Computed properties of La8As4SbP3 (I4/mmm)

La8As4SbP3 was derived from La2AsSb (P4/mmm) by replacing 75% of the Sb by P in an ordered pattern.

How was it computed?
Structure relaxed by r2SCAN in the program VASP. Relaxed separately: PBEsol (VASP) and the machine-learned potential PET-MAD-S 1.6.

Computing times, on virtual CPUs of a shared AMD EPYC server
Method | k-points | One run
r2SCAN (VASP) | 5×5×5 | 4.1 min on 16 CPUs
PBEsol (VASP) | 5×5×5 | 3.8 min on 8 CPUs
PET-MAD-S 1.6 | n/a | under 1 s on 1 CPU
One run is the wall time to compute the 16-atom cell from scratch, at fixed geometry with those k-points, plus any analysis of its bands, orbitals and charges, which differs between methods.

The formation energy's elemental references include orthorhombic P.

Where are the atoms?
data_La8As4SbP3
_symmetry_space_group_name_H-M 'I4/mmm'
_symmetry_Int_Tables_number 139
_cell_length_a 8.761
_cell_length_b 8.761
_cell_length_c 12.388
_cell_angle_alpha 90
_cell_angle_beta 90
_cell_angle_gamma 90
loop_
_atom_site_label
_atom_site_fract_x
_atom_site_fract_y
_atom_site_fract_z
As1 0.25 0.25 0.25
P1 0 0 0.5
P2 0 0.5 0
Sb1 0 0 0
La1 0 0 0.2565
La2 0 0.5 0.25
La3 0.2564 0.2564 0

What is known of its stability?
At 0 K, PET-MAD-S 1.6 finds no imaginary vibration at the zone centre. Its r2SCAN energy of mixing from La2AsSb and La2AsP in the P4/mmm structure is +3 meV/atom.

What does the calculation predict?
Formation energy (eV/atom): r2SCAN gives −1.788, PBEsol gives −1.493, PET-MAD-S 1.6 gives −1.769
Volume per atom (Å³): r2SCAN gives 29.71, PBEsol gives 28.43, PET-MAD-S 1.6 gives 29.15
Bulk modulus (GPa): PET-MAD-S 1.6 gives 60

It has no band gap in r2SCAN.